Crystal record: Ru3NiPt (P3m1)

This crystal was modelled from Ru3CoAg (P3m1; itself made from Pt2Al3 by substitution) by replacing Ag by Pt, then replacing Co by Ni.

How was it computed?
We optimised the atoms and lattice with plane-wave PBEsol in Quantum ESPRESSO, keeping the symmetry. For comparison we relaxed it with the machine-learned potential PET-OMat-S.

Computing times, on virtual CPUs of a shared server
Method | k-points | One run
PBEsol (Quantum ESPRESSO) | 10×10×7 | 88 s on 4 CPUs
PET-OMat-S | n/a | under 1 s on 1 CPU
One run is the wall time to compute the 5-atom cell from scratch, at fixed geometry with those k-points, plus any analysis of its bands, orbitals and charges, which differs between methods.

A machine-learned potential finds that this structure, once disturbed, distorts and gains at least 224 meV per atom. The density of states is a broadened average over interpolated bands, and can be 20% or more from the value at the Fermi level itself. The properties listed below are for a state with no moment on Ni.

Where are the atoms?
data_Ru3NiPt
_symmetry_space_group_name_H-M 'P3m1'
_symmetry_Int_Tables_number 156
_cell_length_a 4.011
_cell_length_b 4.011
_cell_length_c 5.213
_cell_angle_alpha 90
_cell_angle_beta 90
_cell_angle_gamma 120
loop_
_atom_site_label
_atom_site_fract_x
_atom_site_fract_y
_atom_site_fract_z
Ni1 0.3333 0.6667 0.0734
Ru1 0 0 0.1237
Ru2 0.3333 0.6667 0.5637
Ru3 0.6667 0.3333 0.3809
Pt1 0.6667 0.3333 0.8584

What does the calculation predict?
Method | Formation energy (eV/atom) | Volume per atom (Å³) | Density of states at E_F (states/eV per atom)
PBEsol | 0.587 | 14.53 | 1.58
PET-OMat-S | 0.526 | 15.04 | n/a

It has no band gap in PBEsol, and the states at the Fermi level are mainly Ru d.

What is known of its stability?
At 0 K, PET-OMat-S finds it unstable, with imaginary vibration at the zone centre (down to 43i cm⁻¹). In PBEsol it is unstable against its elements.